Relaxed structures: Ca2AgAl7

In Ca2AgAl7, one Ag atom in 4 was replaced by Li, Cu or Cd. All runs used one cell of 40 atoms, in which the atoms and the lattice relaxed.

Ca2AgAl7 (P-4m2), relaxed in PBEsol:
{"group": "P-4m2", "cell": {"a": 4.229, "c": 11.39}, "sites": [["Ag", "1a", 0, 0, 0], ["Al", "1b", 0.5, 0.5, 0], ["Al", "1c", 0.5, 0.5, 0.5], ["Al", "1d", 0, 0, 0.5], ["Al", "2g", 0, 0.5, 0.6411], ["Al", "2g", 0, 0.5, 0.8642], ["Ca", "2g", 0, 0.5, 0.2475]]}

Ca2AgAl7 (P-4m2), relaxed in HSE06:
{"group": "P-4m2", "cell": {"a": 4.271, "c": 11.449}, "sites": [["Ag", "1a", 0, 0, 0], ["Al", "1b", 0.5, 0.5, 0], ["Al", "1c", 0.5, 0.5, 0.5], ["Al", "1d", 0, 0, 0.5], ["Al", "2g", 0, 0.5, 0.6401], ["Al", "2g", 0, 0.5, 0.864], ["Ca", "2g", 0, 0.5, 0.2469]]}

Li substituting for Ag in Ca2AgAl7 (P-4m2), 1 in 4, relaxed in r2SCAN:
{"group": "I-4m2", "cell": {"a": 8.532, "c": 22.862}, "sites": [["Ag", "2b", 0, 0, 0.5], ["Ag", "4f", 0, 0.5, 0.0007], ["Al", "2c", 0, 0.5, 0.25], ["Al", "2d", 0, 0.5, 0.75], ["Al", "4e", 0, 0, 0.2499], ["Al", "8g", 0.249, 0.249, 0], ["Al", "8h", 0.2498, 0.2502, 0.75], ["Al", "8i", 0, 0.2489, 0.4323], ["Al", "8i", 0, 0.2499, 0.32], ["Al", "8i", 0, 0.2506, 0.8201], ["Al", "8i", 0, 0.252, 0.932], ["Ca", "8i", 0, 0.2501, 0.6243], ["Ca", "8i", 0, 0.2503, 0.1237], ["Li", "2a", 0, 0, 0]]}

Li substituting for Ag in Ca2AgAl7 (P-4m2), 1 in 4, relaxed in PBEsol:
{"group": "I-4m2", "cell": {"a": 8.466, "c": 22.801}, "sites": [["Ag", "2b", 0, 0, 0.5], ["Ag", "4f", 0, 0.5, 0.0008], ["Al", "2c", 0, 0.5, 0.25], ["Al", "2d", 0, 0.5, 0.75], ["Al", "4e", 0, 0, 0.2498], ["Al", "8g", 0.2493, 0.2493, 0], ["Al", "8h", 0.2497, 0.2503, 0.75], ["Al", "8i", 0, 0.2489, 0.4321], ["Al", "8i", 0, 0.2498, 0.3204], ["Al", "8i", 0, 0.2506, 0.8206], ["Al", "8i", 0, 0.2516, 0.9321], ["Ca", "8i", 0, 0.2502, 0.6246], ["Ca", "8i", 0, 0.2504, 0.124], ["Li", "2a", 0, 0, 0]]}

Li substituting for Ag in Ca2AgAl7 (P-4m2), 1 in 4, relaxed in HSE06:
{"group": "I-4m2", "cell": {"a": 8.546, "c": 22.915}, "sites": [["Ag", "2b", 0, 0, 0.5], ["Ag", "4f", 0, 0.5, 0.0004], ["Al", "2c", 0, 0.5, 0.25], ["Al", "2d", 0, 0.5, 0.75], ["Al", "4e", 0, 0, 0.25], ["Al", "8g", 0.2485, 0.2485, 0], ["Al", "8h", 0.2499, 0.2501, 0.75], ["Al", "8i", 0, 0.2493, 0.4322], ["Al", "8i", 0, 0.2499, 0.3201], ["Al", "8i", 0, 0.2502, 0.9319], ["Al", "8i", 0, 0.2504, 0.8201], ["Ca", "8i", 0, 0.2504, 0.6239], ["Ca", "8i", 0, 0.2505, 0.1236], ["Li", "2a", 0, 0, 0]]}

Cu substituting for Ag in Ca2AgAl7 (P-4m2), 1 in 4, relaxed in r2SCAN:
{"group": "I-4m2", "cell": {"a": 8.493, "c": 22.803}, "sites": [["Ag", "2b", 0, 0, 0.5], ["Ag", "4f", 0, 0.5, 0.5016], ["Al", "2c", 0, 0.5, 0.25], ["Al", "2d", 0, 0.5, 0.75], ["Al", "4e", 0, 0, 0.2504], ["Al", "8g", 0.2482, 0.2482, 0], ["Al", "8h", 0.25, 0.25, 0.25], ["Al", "8i", 0, 0.2388, 0.9333], ["Al", "8i", 0, 0.249, 0.8205], ["Al", "8i", 0, 0.2498, 0.3205], ["Al", "8i", 0, 0.2511, 0.4326], ["Ca", "8i", 0, 0.2511, 0.1234], ["Ca", "8i", 0, 0.252, 0.6223], ["Cu", "2a", 0, 0, 0]]}

Cu substituting for Ag in Ca2AgAl7 (P-4m2), 1 in 4, relaxed in PBEsol:
{"group": "I-4m2", "cell": {"a": 8.428, "c": 22.741}, "sites": [["Ag", "2b", 0, 0, 0.5], ["Ag", "4f", 0, 0.5, 0.5019], ["Al", "2c", 0, 0.5, 0.25], ["Al", "2d", 0, 0.5, 0.75], ["Al", "4e", 0, 0, 0.2503], ["Al", "8g", 0.2483, 0.2483, 0], ["Al", "8h", 0.25, 0.25, 0.75], ["Al", "8i", 0, 0.2384, 0.9332], ["Al", "8i", 0, 0.2492, 0.821], ["Al", "8i", 0, 0.2498, 0.321], ["Al", "8i", 0, 0.2513, 0.4326], ["Ca", "8i", 0, 0.2511, 0.1237], ["Ca", "8i", 0, 0.2519, 0.6225], ["Cu", "2a", 0, 0, 0]]}

Cu substituting for Ag in Ca2AgAl7 (P-4m2), 1 in 4, relaxed in HSE06:
{"group": "I-4m2", "cell": {"a": 8.515, "c": 22.859}, "sites": [["Ag", "2b", 0, 0, 0.5], ["Ag", "4f", 0, 0.5, 0.5016], ["Al", "2c", 0, 0.5, 0.25], ["Al", "2d", 0, 0.5, 0.75], ["Al", "4e", 0, 0, 0.2504], ["Al", "8g", 0.2483, 0.2483, 0], ["Al", "8h", 0.25, 0.25, 0.25], ["Al", "8i", 0, 0.2394, 0.933], ["Al", "8i", 0, 0.249, 0.8205], ["Al", "8i", 0, 0.2499, 0.3205], ["Al", "8i", 0, 0.2511, 0.4325], ["Ca", "8i", 0, 0.251, 0.1233], ["Ca", "8i", 0, 0.2518, 0.6224], ["Cu", "2a", 0, 0, 0]]}

Cd substituting for Ag in Ca2AgAl7 (P-4m2), 1 in 4, relaxed in r2SCAN:
{"group": "I-4m2", "cell": {"a": 8.555, "c": 22.834}, "sites": [["Ag", "2b", 0, 0, 0.5], ["Ag", "4f", 0, 0.5, 0.0025], ["Al", "2c", 0, 0.5, 0.25], ["Al", "2d", 0, 0.5, 0.75], ["Al", "4e", 0, 0, 0.2494], ["Al", "8g", 0.2468, 0.2468, 0.5], ["Al", "8h", 0.2496, 0.2504, 0.75], ["Al", "8i", 0, 0.2487, 0.4312], ["Al", "8i", 0, 0.2498, 0.3193], ["Al", "8i", 0, 0.2505, 0.8199], ["Al", "8i", 0, 0.26, 0.9319], ["Ca", "8i", 0, 0.2479, 0.6249], ["Ca", "8i", 0, 0.2496, 0.1238], ["Cd", "2a", 0, 0, 0]]}

Cd substituting for Ag in Ca2AgAl7 (P-4m2), 1 in 4, relaxed in PBEsol:
{"group": "I-4m2", "cell": {"a": 8.489, "c": 22.777}, "sites": [["Ag", "2b", 0, 0, 0.5], ["Ag", "4f", 0, 0.5, 0.0029], ["Al", "2c", 0, 0.5, 0.25], ["Al", "2d", 0, 0.5, 0.75], ["Al", "4e", 0, 0, 0.2493], ["Al", "8g", 0.2466, 0.2466, 0.5], ["Al", "8h", 0.2494, 0.2506, 0.75], ["Al", "8i", 0, 0.2482, 0.4309], ["Al", "8i", 0, 0.2498, 0.3196], ["Al", "8i", 0, 0.2505, 0.8204], ["Al", "8i", 0, 0.2608, 0.9319], ["Ca", "8i", 0, 0.2479, 0.6253], ["Ca", "8i", 0, 0.2495, 0.124], ["Cd", "2a", 0, 0, 0]]}

Cd substituting for Ag in Ca2AgAl7 (P-4m2), 1 in 4, relaxed in HSE06:
{"group": "I-4m2", "cell": {"a": 8.577, "c": 22.884}, "sites": [["Ag", "2b", 0, 0, 0.5], ["Ag", "4f", 0, 0.5, 0.0025], ["Al", "2c", 0, 0.5, 0.25], ["Al", "2d", 0, 0.5, 0.75], ["Al", "4e", 0, 0, 0.2494], ["Al", "8g", 0.2468, 0.2468, 0.5], ["Al", "8h", 0.2495, 0.2505, 0.75], ["Al", "8i", 0, 0.2487, 0.4309], ["Al", "8i", 0, 0.2498, 0.3191], ["Al", "8i", 0, 0.2505, 0.8197], ["Al", "8i", 0, 0.2601, 0.9315], ["Ca", "8i", 0, 0.2478, 0.6251], ["Ca", "8i", 0, 0.2497, 0.1242], ["Cd", "2a", 0, 0, 0]]}
